Monoclinic HfGeSi from first principles

This crystal was derived from TiGeSi (C2/c; itself made from TiSi2 by substitution) by replacing Ti by Hf.

Structure relaxed by PBEsol in the program VASP. Relaxed separately: the machine-learned potential PET-OMat-S.

Computing times, on virtual CPUs of a shared server
Method | k-points | One run
PBEsol (VASP) | 11×11×9 | not given
r2SCAN (GPAW) | 11×11×9 | 4.1 min on 8 CPUs
PET-OMat-S | n/a | under 1 s on 1 CPU
One run is the wall time to compute the 6-atom cell from scratch, at fixed geometry with those k-points, plus any analysis of its bands, orbitals and charges, which differs between methods.

The density of states is a broadened average over interpolated bands, and can be 20% or more from the value at the Fermi level itself.

The crystal is monoclinic (C2/c). Its primitive cell in extended XYZ format, in Å:
6
Lattice="2.5416 -4.3347 0.0005 2.5416 4.3347 0.0005 -2.5405 0 4.4818" pbc="T T T"
Si 0.636 4.059 3.362
Si 1.906 -4.059 1.121
Hf 0.636 1.072 3.362
Hf 1.906 -1.072 1.121
Ge 0.636 -1.854 3.362
Ge 1.906 1.854 1.121

At 0 K, PET-OMat-S finds no imaginary vibration in a supercell of 48 atoms.

Method | Formation energy (eV/atom) | Volume per atom (Å³) | Bulk modulus (GPa) | Density of states at E_F (states/eV per atom)
PBEsol | −0.565 | 16.46 | n/a | 0.31
PET-OMat-S | −0.447 | 17.08 | 124 | n/a

It has no band gap in PBEsol.